Relaxed structures: Mn4PtPdNi2

In Mn4PtPdNi2 at 10 GPa, every Pt atom was replaced by Co, Cu, Rh or Ir. Each began in the structure of Mn4PtPdNi2, and the atoms and the lattice relaxed at 10 GPa within its symmetry.

Mn4CoPdNi2 (Cmmm), at 10 GPa, spin-polarized, relaxed in PBEsol:
{"group": "Cmmm", "cell": {"a": 4.868, "b": 9.624, "c": 3.579}, "sites": [["Co", "2d", 0, 0, 0.5], ["Mn", "8p", 0.2273, 0.1318, 0], ["Ni", "4j", 0, 0.2467, 0.5], ["Pd", "2c", 0, 0.5, 0.5]]}

Mn4CuPdNi2 (Cmmm), at 10 GPa, spin-polarized, relaxed in PBEsol:
{"group": "Cmmm", "cell": {"a": 4.893, "b": 9.827, "c": 3.61}, "sites": [["Cu", "2d", 0, 0, 0.5], ["Mn", "8p", 0.2448, 0.1317, 0], ["Ni", "4j", 0, 0.2469, 0.5], ["Pd", "2c", 0, 0.5, 0.5]]}

Mn4RhPdNi2 (Cmmm), at 10 GPa, spin-polarized, relaxed in PBEsol:
{"group": "Cmmm", "cell": {"a": 5.044, "b": 9.954, "c": 3.542}, "sites": [["Mn", "8p", 0.245, 0.1338, 0], ["Ni", "4j", 0, 0.2492, 0.5], ["Pd", "2c", 0, 0.5, 0.5], ["Rh", "2d", 0, 0, 0.5]]}

Mn4IrPdNi2 (Cmmm), at 10 GPa, spin-polarized, relaxed in PBEsol:
{"group": "Cmmm", "cell": {"a": 5.067, "b": 9.925, "c": 3.547}, "sites": [["Ir", "2d", 0, 0, 0.5], ["Mn", "8p", 0.2418, 0.1341, 0], ["Ni", "4j", 0, 0.2485, 0.5], ["Pd", "2c", 0, 0.5, 0.5]]}
